Crystal record: Sc4SnSiO4 (Cmmm)

Sc4SnSiO4 was modelled from Sc2SnO2 (I4/mmm) by replacing 50% of the Sn by Si in an ordered pattern.

How was it computed?
We optimised the atoms and lattice with plane-wave r2SCAN, keeping the symmetry. For comparison we relaxed it with the hybrid HSE06, PBEsol and the machine-learned potential MACE-MPA-0.

Computing times, on virtual CPUs of a shared Intel Xeon server
Method | k-points | One run
r2SCAN | 6×6×6 | 2.2 min on 4 CPUs
PBEsol | 6×6×6 | 3.2 min on 1 CPU
r2SCAN+rVV10 | 6×6×6 | 2.6 min on 1 CPU
HSE06 | 6×6×6 | 79 s on 12 CPUs
MACE-MPA-0 | n/a | 2 s on 1 CPU
One run is the wall time to compute the 10-atom cell from scratch, at fixed geometry with those k-points, plus any analysis of its bands, orbitals and charges, which differs between methods.

A machine-learned potential finds that this structure, once disturbed, distorts and gains at least 50 meV per atom. HSE06 tends to make a metal's bands too wide and its moments too large, so a GGA is often nearer to measurement. The density of states is a broadened average over interpolated bands, and can be 20% or more from the value at the Fermi level itself.

Where are the atoms?
The crystal is orthorhombic, Cmmm (No. 65), with a = 5.016 Å, b = 13.019 Å, c = 5.016 Å. Its sites are O 8m (1/4, 1/4, 0.250); Sc 4i (0, 0.3289, 0), 4j (0, 0.1710, 1/2); Si 2a (0, 0, 0); Sn 2c (0, 1/2, 1/2).

What does the calculation predict?
Formation energy (eV/atom): r2SCAN gives −2.574, HSE06 gives −2.500, PBEsol gives −2.446, MACE-MPA-0 gives −2.465
Volume per atom (Å³): r2SCAN gives 16.38, HSE06 gives 16.36, PBEsol gives 15.97, MACE-MPA-0 gives 16.64
Bulk modulus (GPa): PBEsol gives 82
Density of states within 0.4 eV of E_F (states/eV per atom): r2SCAN gives 0.17, HSE06 gives 0.13, PBEsol gives 0.20
Shear modulus (GPa): PBEsol gives 34
Debye temperature from elasticity (K): PBEsol gives 384

It has no band gap in r2SCAN, and the states at the Fermi level are mainly Si p, Sc d and Sn p. It has none in HSE06 either.

What is known of its stability?
At 0 K, r2SCAN finds it unstable, with imaginary vibration at the zone centre (down to 124i cm⁻¹).